Relaxed structures: TaPt

One point defect at a time was put into TaPt: Pt-on-Ta antisite (site 1 of 2); Ta vacancy (site 2 of 2); Pt vacancy (site 1 of 2). The perfect cell has 24 atoms. Its lattice was held, and the atoms relaxed.

TaPt (Pmma), relaxed in r2SCAN:
{"group": "Pmma", "cell": {"a": 13.899, "b": 2.804, "c": 4.972}, "sites": [["Pt", "2e", 0.25, 0, 0.5017], ["Pt", "4i", 0.0838, 0, 0.8431], ["Ta", "2f", 0.25, 0.5, 0.002], ["Ta", "4j", 0.0822, 0.5, 0.3438]]}

TaPt (Pmma), relaxed in PBEsol:
{"group": "Pmma", "cell": {"a": 13.821, "b": 2.792, "c": 4.946}, "sites": [["Pt", "2e", 0.25, 0, 0.5026], ["Pt", "4i", 0.0838, 0, 0.8424], ["Ta", "2f", 0.25, 0.5, 0.0032], ["Ta", "4j", 0.0823, 0.5, 0.3434]]}

A neutral Pt-on-Ta antisite (site 1 of 2) in TaPt (Pmma), 24-atom cell, relaxed in r2SCAN:
{"group": "Amm2", "cell": {"a": 13.899, "b": 5.608, "c": 9.944}, "sites": [["Pt", "2b", 0.5, 0, 0.9928], ["Pt", "4d", 0, 0.2499, 0.7498], ["Pt", "4e", 0.5, 0.2455, 0.2458], ["Pt", "8f", 0.1668, 0.2486, 0.9188], ["Pt", "8f", 0.3316, 0.247, 0.5817], ["Ta", "2a", 0, 0, 0.0002], ["Ta", "2a", 0, 0, 0.5], ["Ta", "2b", 0.5, 0, 0.5048], ["Ta", "4c", 0.1669, 0, 0.1719], ["Ta", "4c", 0.1673, 0, 0.6684], ["Ta", "4c", 0.3316, 0, 0.3294], ["Ta", "4c", 0.3366, 0, 0.835]]}

A neutral Pt-on-Ta antisite (site 1 of 2) in TaPt (Pmma), 24-atom cell, relaxed in PBEsol:
{"group": "Amm2", "cell": {"a": 13.821, "b": 5.583, "c": 9.893}, "sites": [["Pt", "2b", 0.5, 0, 0.9935], ["Pt", "4d", 0, 0.25, 0.2502], ["Pt", "4e", 0.5, 0.2458, 0.2458], ["Pt", "8f", 0.1668, 0.2487, 0.9186], ["Pt", "8f", 0.3316, 0.247, 0.5819], ["Ta", "2a", 0, 0, 0.0008], ["Ta", "2a", 0, 0, 0.5001], ["Ta", "2b", 0.5, 0, 0.5033], ["Ta", "4c", 0.1669, 0, 0.6682], ["Ta", "4c", 0.1671, 0, 0.1717], ["Ta", "4c", 0.3318, 0, 0.3296], ["Ta", "4c", 0.3364, 0, 0.8348]]}

A neutral Ta vacancy (site 2 of 2) in TaPt (Pmma), 24-atom cell, relaxed in r2SCAN:
23
Lattice="0 5.6078 0 0 -2.8039 -4.9722 -13.8995 0 0" pbc="T T T"
Ta -3.429 0 -4.954
Ta -10.521 2.804 -4.871
Pt -5.779 -1.4 -4.161
Pt -1.143 -1.398 -4.231
Pt -5.779 1.4 -4.161
Pt -1.143 1.398 -4.231
Ta -12.727 0 -3.285
Ta -8.15 0 -3.236
Ta -8.094 2.804 -3.238
Pt -10.467 -1.397 -2.505
Pt -10.467 1.397 -2.505
Pt -3.441 1.408 -2.468
Pt -3.441 4.199 -2.468
Ta -1.022 2.804 -1.875
Ta -5.823 0 -1.69
Ta -1.104 0 -1.715
Ta -5.795 2.804 -1.669
Pt -12.742 1.402 -0.791
Pt -12.742 4.206 -0.791
Pt -8.14 1.397 -0.747
Pt -8.14 4.21 -0.747
Ta -10.465 2.804 -0.057
Ta -3.488 0 0

A neutral Ta vacancy (site 2 of 2) in TaPt (Pmma), 24-atom cell, relaxed in PBEsol:
23
Lattice="0 5.5831 0 0 -2.7915 -4.9465 -13.8209 0 0" pbc="T T T"
Ta -3.41 0 -4.941
Ta -10.463 2.792 -4.837
Pt -1.139 -1.392 -4.212
Pt -1.139 1.392 -4.212
Pt -5.747 -1.394 -4.14
Pt -5.747 1.394 -4.14
Ta -12.656 0 -3.264
Ta -8.104 0 -3.222
Ta -8.053 2.792 -3.226
Pt -10.403 -1.392 -2.479
Pt -10.403 1.392 -2.479
Pt -3.425 1.402 -2.464
Pt -3.425 4.181 -2.464
Ta -1.014 2.792 -1.861
Ta -5.785 0 -1.68
Ta -1.104 0 -1.71
Ta -5.763 2.792 -1.662
Pt -12.67 1.395 -0.787
Pt -12.67 4.188 -0.787
Pt -8.091 1.391 -0.747
Pt -8.091 4.192 -0.747
Ta -3.461 0 -0.007
Ta -10.406 2.792 -0.037

A neutral Pt vacancy (site 1 of 2) in TaPt (Pmma), 24-atom cell, relaxed in r2SCAN:
{"group": "Amm2", "cell": {"a": 13.899, "b": 5.608, "c": 9.944}, "sites": [["Pt", "2a", 0, 0, 0.4986], ["Pt", "2a", 0, 0, 0.9983], ["Pt", "2b", 0.5, 0, 0.0049], ["Pt", "4c", 0.1666, 0, 0.1682], ["Pt", "4c", 0.1674, 0, 0.6706], ["Pt", "4c", 0.3333, 0, 0.3287], ["Pt", "4c", 0.3355, 0, 0.8269], ["Ta", "4d", 0, 0.2496, 0.2491], ["Ta", "4e", 0.5, 0.2447, 0.2618], ["Ta", "8f", 0.1685, 0.2493, 0.4214], ["Ta", "8f", 0.3357, 0.2493, 0.0758]]}

A neutral Pt vacancy (site 1 of 2) in TaPt (Pmma), 24-atom cell, relaxed in PBEsol:
{"group": "Amm2", "cell": {"a": 13.821, "b": 5.583, "c": 9.893}, "sites": [["Pt", "2a", 0, 0, 0.499], ["Pt", "2a", 0, 0, 0.9985], ["Pt", "2b", 0.5, 0, 0.0047], ["Pt", "4c", 0.1666, 0, 0.168], ["Pt", "4c", 0.1676, 0, 0.67], ["Pt", "4c", 0.3332, 0, 0.3287], ["Pt", "4c", 0.3351, 0, 0.8281], ["Ta", "4d", 0, 0.2497, 0.2495], ["Ta", "4e", 0.5, 0.2452, 0.2603], ["Ta", "8f", 0.1683, 0.2494, 0.4212], ["Ta", "8f", 0.3358, 0.2495, 0.0763]]}
